Relaxed structures: VCo2NiSi5

Films of VCo2NiSi5 with (100) faces were cut to different thicknesses. Each has the bulk's composition, and bare surfaces. Indices refer to the conventional cell of the ordered crystal (Imm2). On the tetragonal axes of the simpler crystal in which Co and Ni aren't told apart, (100) is of the type {100}. The in-plane lattice was held at the bulk's, and all atoms relaxed.

VCo2NiSi5 (Imm2), relaxed in PBEsol (VASP):
{"group": "Imm2", "cell": {"a": 3.748, "b": 3.757, "c": 16.352}, "sites": [["Co", "2a", 0, 0, 0.0007], ["Co", "2a", 0, 0, 0.3318], ["Ni", "2a", 0, 0, 0.6663], ["Si", "2b", 0, 0.5, 0.0794], ["Si", "2b", 0, 0.5, 0.2505], ["Si", "2b", 0, 0.5, 0.4188], ["Si", "2b", 0, 0.5, 0.5839], ["Si", "2b", 0, 0.5, 0.916], ["V", "2b", 0, 0.5, 0.7528]]}

The (100) surface of VCo2NiSi5 (Imm2), 3.7 Å film, relaxed in r2SCAN (VASP):
18
Lattice="16.3718 0 0 0 3.7611 0 0 0 14.874" pbc="T T F"
Si 9.032 0 5.746
Co 7.803 1.881 5.848
Si 12.844 0 5.974
Co 14.023 1.881 6.28
Si 6.472 0 6.375
Si 15.329 0 6.868
Ni 10.882 0 7.085
V 4.079 0 7.312
Si 9.58 1.881 7.316
Si 1.394 0 7.558
V 12.265 1.881 7.562
Ni 2.697 1.881 7.789
Si 7.144 1.881 8.006
Si 14.658 1.881 8.499
Co 5.837 0 8.594
Si 4.658 1.881 8.9
Co 15.989 0 9.026
Si 0.846 1.881 9.128

The (100) surface of VCo2NiSi5 (Imm2), 3.7 Å film, relaxed in PBEsol (VASP):
18
Lattice="16.3512 0 0 0 3.7568 0 0 0 14.874" pbc="T T F"
Si 9.012 0 5.751
Co 7.783 1.878 5.86
Si 12.827 0 5.974
Co 14.015 1.878 6.274
Si 6.456 0 6.375
Si 15.319 0 6.848
Ni 10.866 0 7.084
V 4.079 0 7.33
Si 9.575 1.878 7.326
Si 1.399 0 7.548
V 12.254 1.878 7.544
Ni 2.69 1.878 7.79
Si 7.143 1.878 8.026
Si 14.632 1.878 8.499
Co 5.839 0 8.6
Si 4.651 1.878 8.9
Co 15.959 0 9.015
Si 0.836 1.878 9.123

The (100) surface of VCo2NiSi5 (Imm2), 5.6 Å film, relaxed in r2SCAN (VASP):
27
Lattice="16.3718 0 0 0 3.7611 0 0 0 16.7481" pbc="T T F"
V 4.21 0 6.478
Si 6.839 0 6.519
Si 9.531 0 6.475
Si 12.198 0 6.504
Co 8.194 1.881 6.524
Co 13.578 1.881 6.533
Si 1.533 0 6.636
Si 14.895 0 6.607
Ni 2.79 1.881 6.639
Co 5.436 0 8.374
Ni 10.841 0 8.374
Co 16.338 0 8.374
Si 1.257 1.881 8.374
Si 4.183 1.881 8.374
Si 6.864 1.881 8.374
Si 9.508 1.881 8.374
V 12.283 1.881 8.374
Si 14.959 1.881 8.374
Si 1.533 0 10.112
Si 14.895 0 10.141
Ni 2.79 1.881 10.109
Si 6.839 0 10.229
Si 12.198 0 10.245
Co 8.194 1.881 10.225
Co 13.578 1.881 10.215
V 4.21 0 10.27
Si 9.531 0 10.273

The (100) surface of VCo2NiSi5 (Imm2), 5.6 Å film, relaxed in PBEsol (VASP):
27
Lattice="16.3512 0 0 0 3.7568 0 0 0 16.7481" pbc="T T F"
V 4.196 0 6.497
Si 6.831 0 6.512
Si 9.514 0 6.473
Si 12.202 0 6.518
Co 8.176 1.878 6.525
Co 13.565 1.878 6.536
Si 1.518 0 6.624
Si 14.898 0 6.593
Ni 2.779 1.878 6.63
Co 5.432 0 8.374
Ni 10.827 0 8.374
Co 16.323 0 8.374
Si 1.26 1.878 8.374
Si 4.16 1.878 8.374
Si 6.85 1.878 8.374
Si 9.499 1.878 8.374
V 12.269 1.878 8.374
Si 14.941 1.878 8.374
Si 1.518 0 10.124
Ni 2.779 1.878 10.118
Si 6.831 0 10.236
Si 12.202 0 10.23
Si 14.898 0 10.155
Co 8.176 1.878 10.223
Co 13.565 1.878 10.212
V 4.196 0 10.251
Si 9.514 0 10.275

The (100) surface of VCo2NiSi5 (Imm2), 7.5 Å film, relaxed in r2SCAN (VASP):
36
Lattice="16.3718 0 0 0 3.7611 0 0 0 18.6221" pbc="T T F"
V 4.263 0 6.519
Si 9.57 0 6.537
Si 12.077 0 6.451
Co 13.451 1.881 6.46
Si 1.608 0 6.607
Si 6.868 0 6.563
Si 14.783 0 6.579
Ni 2.848 1.881 6.614
Co 8.228 1.881 6.559
Co 16.335 0 8.235
Si 1.269 1.881 8.302
V 12.291 1.881 8.327
Si 14.954 1.881 8.265
Co 5.504 0 8.427
Si 4.198 1.881 8.383
Si 6.9 1.881 8.394
Si 9.513 1.881 8.426
Ni 10.872 0 8.481
Ni 2.686 1.881 10.141
Si 1.327 0 10.196
Si 12.384 0 10.24
Si 15.086 0 10.228
Co 13.69 1.881 10.195
V 4.105 0 10.295
Si 9.455 0 10.32
Si 6.768 0 10.357
Co 8.149 1.881 10.388
Ni 11.033 0 12.008
Si 6.597 1.881 12.043
Si 9.794 1.881 12.015
Co 0.042 0 12.063
Si 1.384 1.881 12.085
V 12.449 1.881 12.103
Si 15.054 1.881 12.059
Co 5.265 0 12.162
Si 3.891 1.881 12.171

The (100) surface of VCo2NiSi5 (Imm2), 7.5 Å film, relaxed in PBEsol (VASP):
36
Lattice="16.3512 0 0 0 3.7568 0 0 0 18.6221" pbc="T T F"
V 4.26 0 6.53
Si 9.55 0 6.538
Si 12.071 0 6.468
Co 13.436 1.878 6.466
Si 1.602 0 6.599
Si 6.859 0 6.555
Si 14.77 0 6.568
Ni 2.843 1.878 6.606
Co 8.21 1.878 6.568
Co 16.317 0 8.235
Si 1.269 1.878 8.301
V 12.278 1.878 8.334
Si 14.931 1.878 8.268
Co 5.496 0 8.421
Si 4.185 1.878 8.38
Si 6.89 1.878 8.408
Si 9.508 1.878 8.43
Ni 10.86 0 8.483
Ni 2.684 1.878 10.139
Si 1.333 0 10.192
Si 12.36 0 10.243
Si 15.065 0 10.214
Co 13.672 1.878 10.201
V 4.103 0 10.289
Si 9.445 0 10.321
Si 6.756 0 10.354
Co 8.141 1.878 10.387
Ni 11.018 0 12.016
Si 9.778 1.878 12.024
Co 0.035 0 12.054
Si 1.375 1.878 12.084
Si 6.595 1.878 12.054
V 12.435 1.878 12.092
Si 15.034 1.878 12.067
Co 5.26 0 12.156
Si 3.896 1.878 12.154
